Relaxed structures: BaSrMo2O6

Biaxial strain was applied to BaSrMo2O6 in the (110) plane. Positive strain is tensile. The atoms and the rest of the lattice relaxed, so that the only stress is the imposed one.

BaSrMo2O6 (P4/mmm), -1% biaxial strain in the (110) plane, relaxed in PBEsol (VASP):
{"group": "Cmmm", "cell": {"a": 5.584, "b": 5.687, "c": 7.892}, "sites": [["Ba", "2c", 0, 0.5, 0.5], ["Mo", "4k", 0, 0, 0.2465], ["O", "2a", 0, 0, 0], ["O", "2d", 0, 0, 0.5], ["O", "8m", 0.25, 0.25, 0.2426], ["Sr", "2b", 0, 0.5, 0]]}

BaSrMo2O6 (P4/mmm), +1% biaxial strain in the (110) plane, relaxed in PBEsol (VASP):
{"group": "Cmmm", "cell": {"a": 5.595, "b": 5.697, "c": 8.051}, "sites": [["Ba", "2c", 0, 0.5, 0.5], ["Mo", "4k", 0, 0, 0.246], ["O", "2a", 0, 0, 0], ["O", "2d", 0, 0, 0.5], ["O", "8m", 0.25, 0.25, 0.2427], ["Sr", "2b", 0, 0.5, 0]]}

BaSrMo2O6 (P4/mmm), +2% biaxial strain in the (110) plane, relaxed in PBEsol (VASP):
{"group": "Cmmm", "cell": {"a": 5.552, "b": 5.753, "c": 8.131}, "sites": [["Ba", "2c", 0, 0.5, 0.5], ["Mo", "4k", 0, 0, 0.2458], ["O", "2a", 0, 0, 0], ["O", "2d", 0, 0, 0.5], ["O", "8m", 0.25, 0.25, 0.2428], ["Sr", "2b", 0, 0.5, 0]]}

BaSrMo2O6 (P4/mmm), +2% biaxial strain in the (110) plane, other dimensions held, relaxed in PBEsol (VASP):
{"group": "Cmmm", "cell": {"a": 5.64, "b": 5.753, "c": 8.131}, "sites": [["Ba", "2c", 0, 0.5, 0.5], ["Mo", "4k", 0, 0, 0.2457], ["O", "2a", 0, 0, 0], ["O", "2d", 0, 0, 0.5], ["O", "8m", 0.25, 0.25, 0.2428], ["Sr", "2b", 0, 0.5, 0]]}
